Computed properties of Sr2CrHfO6 (Fm-3m)

This crystal was derived from Sr2CrSnO6 (Fm-3m) by replacing Sn by Hf.

Method
We optimised the atoms and lattice with plane-wave r2SCAN in VASP, keeping the symmetry. For comparison we relaxed it with the machine-learned potential SevenNet-0.

Computing times, on virtual CPUs of a shared Intel Xeon server
Method | k-points | One run
r2SCAN (VASP) | 7×7×7 | not given
r2SCAN (GPAW) | 7×7×7 | 2.8 min on 8 CPUs
r2SCAN+rVV10 (VASP) | 7×7×7 | not given
SevenNet-0 | n/a | under 1 s on 1 CPU
One run is the wall time to compute the 10-atom cell from scratch, at fixed geometry with those k-points, plus any analysis of its bands, orbitals and charges, which differs between methods.

r2SCAN often misses the gap of magnetic compounds like this one. The density of states is a broadened average over interpolated bands, and can be 20% or more from the value at the Fermi level itself. Bulk Sr2CrHfO6 was computed with parallel spins. At its relaxed geometry under PBEsol, one antiparallel start ends about 80 meV per magnetic atom higher, and no other order was tried.

Properties
Formation energy (eV/atom): r2SCAN gives −3.192
Spin moment per atom (μB): r2SCAN gives 0.20
Volume per atom (Å³): r2SCAN gives 12.41, SevenNet-0 gives 12.80
Density of states at E_F (states/eV per atom): r2SCAN gives 0.40

It has no band gap in r2SCAN, and the states at the Fermi level are mainly Cr d and O p.

Stability
At 0 K, SevenNet-0 finds it unstable against strain.

Structure
The crystal is cubic (Fm-3m). Its primitive cell in extended XYZ format, in Å:
10
Lattice="0 3.9587 3.9587 3.9587 0 3.9587 3.9587 3.9587 0" pbc="T T T"
O 1.914 3.959 3.959
O 6.003 3.959 3.959
O 3.959 1.914 3.959
O 3.959 6.003 3.959
O 3.959 3.959 1.914
O 3.959 3.959 6.003
Cr 0 0 0
Sr 1.979 1.979 1.979
Sr 5.938 5.938 5.938
Hf 3.959 3.959 3.959